Relaxed structures: Sr2AgGaO4

Shear strain was applied to Sr2AgGaO4 between [110] and [001]. The strain is the decrease of the right angle between them, in hundredths of a radian. Indices refer to the conventional cell of the ordered crystal (P4/mmm). Only the atoms relaxed in the strained cells.

Sr2AgGaO4 (P4/mmm), +1.5% shear strain between [110] and [001], relaxed in PBE (VASP):
{"group": "C2/m", "cell": {"a": 5.442, "b": 5.442, "c": 8.513, "beta": 90.86}, "sites": [["Ag", "2c", 0, 0, 0.5], ["Ga", "2a", 0, 0, 0], ["O", "4e", 0.25, 0.25, 0], ["O", "4i", 0.0071, 0, 0.2599], ["Sr", "4i", 0.004, 0.5, 0.2108]]}

Sr2AgGaO4 (P4/mmm), +3% shear strain between [110] and [001], relaxed in PBE (VASP):
{"group": "C2/m", "cell": {"a": 5.442, "b": 5.442, "c": 8.513, "beta": 91.72}, "sites": [["Ag", "2c", 0, 0, 0.5], ["Ga", "2a", 0, 0, 0], ["O", "4e", 0.25, 0.25, 0], ["O", "4i", 0.0143, 0, 0.2601], ["Sr", "4i", 0.008, 0.5, 0.2109]]}

Sr2AgGaO4 (P4/mmm), +4.5% shear strain between [110] and [001], relaxed in PBE (VASP):
{"group": "C2/m", "cell": {"a": 5.443, "b": 5.442, "c": 8.514, "beta": 92.58}, "sites": [["Ag", "2c", 0, 0, 0.5], ["Ga", "2a", 0, 0, 0], ["O", "4e", 0.25, 0.25, 0], ["O", "4i", 0.021, 0, 0.2606], ["Sr", "4i", 0.0119, 0.5, 0.211]]}
